Relaxed structures: Te4O9

In Te4O9, one Te atom in 8 (6-fold site) was replaced by Se or Sb. All runs used one cell of 26 atoms, in which the atoms and the lattice relaxed.

Se substituting for Te (6-fold site) in Te4O9 (R-3), 1 in 8, relaxed in r2SCAN+D3(BJ) (VASP):
{"group": "R3", "cell": {"a": 9.231, "c": 14.362}, "sites": [["O", "9b", 0.0261, 0.1685, 0.2592], ["O", "9b", 0.027, 0.7809, 0.5415], ["O", "9b", 0.0286, 0.1785, 0.9035], ["O", "9b", 0.0954, 0.3964, 0.1154], ["O", "9b", 0.1717, 0.1603, 0.742], ["O", "9b", 0.1747, 0.1339, 0.1086], ["Se", "3a", 0, 0, 0.1875], ["Te", "3a", 0, 0, 0.8199], ["Te", "9b", 0.0141, 0.2787, 0.5777], ["Te", "9b", 0.0685, 0.6998, 0.083]]}

Se substituting for Te (6-fold site) in Te4O9 (R-3), 1 in 8, relaxed in rev-vdW-DF2 (VASP):
{"group": "R3", "cell": {"a": 9.322, "c": 14.227}, "sites": [["O", "9b", 0.0228, 0.7822, 0.5422], ["O", "9b", 0.0286, 0.1696, 0.2631], ["O", "9b", 0.0298, 0.1801, 0.9063], ["O", "9b", 0.0924, 0.3955, 0.1126], ["O", "9b", 0.173, 0.1593, 0.739], ["O", "9b", 0.1776, 0.1329, 0.1081], ["Se", "3a", 0, 0, 0.1884], ["Te", "3a", 0, 0, 0.8202], ["Te", "9b", 0.0133, 0.2757, 0.5791], ["Te", "9b", 0.0708, 0.702, 0.0801]]}

Sb substituting for Te (6-fold site) in Te4O9 (R-3), 1 in 8, spin-polarized, relaxed in r2SCAN+D3(BJ) (VASP):
{"group": "R3", "cell": {"a": 9.338, "c": 14.333}, "sites": [["O", "9b", 0.0169, 0.1766, 0.2623], ["O", "9b", 0.032, 0.7719, 0.547], ["O", "9b", 0.0357, 0.1809, 0.8992], ["O", "9b", 0.1055, 0.4061, 0.1211], ["O", "9b", 0.1756, 0.1506, 0.7392], ["O", "9b", 0.1821, 0.701, 0.7642], ["Sb", "3a", 0, 0, 0.1798], ["Te", "3a", 0, 0, 0.8176], ["Te", "9b", 0.0186, 0.2868, 0.5822], ["Te", "9b", 0.07, 0.687, 0.0857]]}

Sb substituting for Te (6-fold site) in Te4O9 (R-3), 1 in 8, spin-polarized, relaxed in rev-vdW-DF2 (VASP):
{"group": "R3", "cell": {"a": 9.412, "c": 14.261}, "sites": [["O", "9b", 0.0198, 0.1768, 0.2651], ["O", "9b", 0.0275, 0.7715, 0.5486], ["O", "9b", 0.0389, 0.1839, 0.9014], ["O", "9b", 0.1034, 0.4071, 0.1189], ["O", "9b", 0.1766, 0.149, 0.7366], ["O", "9b", 0.1831, 0.7043, 0.7623], ["Sb", "3a", 0, 0, 0.1791], ["Te", "3a", 0, 0, 0.8186], ["Te", "9b", 0.0178, 0.2838, 0.5841], ["Te", "9b", 0.0724, 0.688, 0.0839]]}
